RuCoSi4 (R-3m)

This crystal was built from RuNiSi4 (R-3m; itself made from CoSi2 by substitution) by replacing Ni by Co.

VASP relaxed the cell in PBE, with PBE PAW potentials (Si, Co, Ru_pv), a 450 eV cutoff, Gaussian smearing of 0.1 eV. A copy was also relaxed with the machine-learned potential SevenNet-0.

Computing times, on virtual CPUs of a shared server
Method | k-points | One run
PBE (VASP) | 10×10×10 | 2 min on 1 CPU
MS2 (VASP) | 10×10×10 | 9.9 min on 2 CPUs
SevenNet-0 | n/a | under 1 s on 1 CPU
One run is the wall time to compute the 6-atom cell from scratch, at fixed geometry with those k-points, plus any analysis of its bands, orbitals and charges, which differs between methods.

A machine-learned potential finds that this structure, once disturbed, distorts and gains at least 57 meV per atom. The density of states is a broadened average over interpolated bands, and can be 20% or more from the value at the Fermi level itself. The properties listed below are for a state with no moment on Co.

Method | Formation energy (eV/atom) | Volume per atom (Å³) | Density of states at E_F (states/eV per atom)
PBE | −0.362 | 13.96 | 0.35
SevenNet-0 | −0.421 | 13.93 | n/a

It has no band gap in PBE, and the states at the Fermi level are mainly Ru d, Co d and Si p.

At 0 K, SevenNet-0 finds almost no stiffness against one strain.

The crystal is trigonal (R-3m). Its primitive cell in extended XYZ format, in Å:
6
Lattice="1.8786 3.2538 0 -1.8786 3.2538 0 0 -2.1692 6.8525" pbc="T T T"
Si 0 0 2.558
Si 0 2.169 1.152
Si 0 2.169 5.701
Si 0 4.338 4.294
Co 0 2.169 3.426
Ru 0 0 0